Crystal record: Al4TeSeS2 (P1)

This crystal was modelled from In4TeSeS2 (Cm; itself made from InSe by substitution) by rearranging the S and Te atoms into a pattern of space group P1, then replacing In by Al.

HSE06+D3: hybrid DFT (VASP), gave the structure
r2SCAN+D3(BJ): meta-GGA DFT (VASP), relaxed for itself
PBEsol0: hybrid DFT (VASP), at the HSE06+D3 geometry

Computing times, on virtual CPUs of a shared Intel Xeon server
Method | k-points | One run
HSE06+D3 (VASP) | 2×2×2 | 7.5 min on 8 CPUs
r2SCAN+D3(BJ) (VASP) | 4×4×3 | 4.4 min on 4 CPUs
PBEsol0 (VASP) | 2×2×2 | 3.2 min on 6 CPUs
One run is the wall time to compute the 16-atom cell from scratch, at fixed geometry with those k-points, plus any analysis of its bands, orbitals and charges, which differs between methods. Semilocal runs correct the energies, forces and stresses of HSE06+D3 (VASP) for a coarse k-mesh, and a single run's time leaves them out.

Spin-orbit coupling is left out of the properties listed below, though the crystal holds Te. The formation energy's elemental references include the S8 molecule. HSE06+D3 (VASP): In tests on layered crystals, this functional mostly had a layer's own lattice within 1%, but put the layers 2 to 3% too far apart. PBEsol0 is a global hybrid on PBEsol. The HSE06+D3 k-mesh is coarse, which can put its gap about 0.05 eV off.

Property | Method and value
Band gap (eV) | HSE06+D3 gives 2.06, r2SCAN+D3(BJ) gives 1.57, PBEsol0 gives 2.66
Formation energy (eV/atom) | r2SCAN+D3(BJ) gives −0.805
Volume per atom (Å³) | HSE06+D3 gives 25.57, r2SCAN+D3(BJ) gives 25.15
Harmonic-mean electron mass (m_e) | r2SCAN+D3(BJ) gives 0.501

In HSE06+D3 the gap is nearly direct. The machine-learned potential SevenNet-0+D3(BJ) has no result, as it relaxes the crystal to another structure.

The crystal is triclinic (P1). Its primitive cell in POSCAR format:
Al4TeSeS2
1.0
-0.8253 3.7212 6.4007
1.0181 3.7116 -6.3681
-8.6722 -2.0491 -0.0291
S Te Se Al
4 2 2 8
Direct
0.1945 0.8848 0.1008
0.0824 0.6723 0.5673
0.195 0.3841 0.1014
0.696 0.8843 0.0985
0.7068 0.4042 0.1468
0.5728 0.1527 0.5216
0.5792 0.6656 0.5498
0.0777 0.1622 0.5457
0.9441 0.883 0.6833
0.4349 0.3882 0.684
0.0054 0.0056 0.985
0.4966 0.5109 0.9854
0.4301 0.8736 0.6846
0.953 0.394 0.6829
0.4967 0.9917 0.9857
0.0192 0.5121 0.9847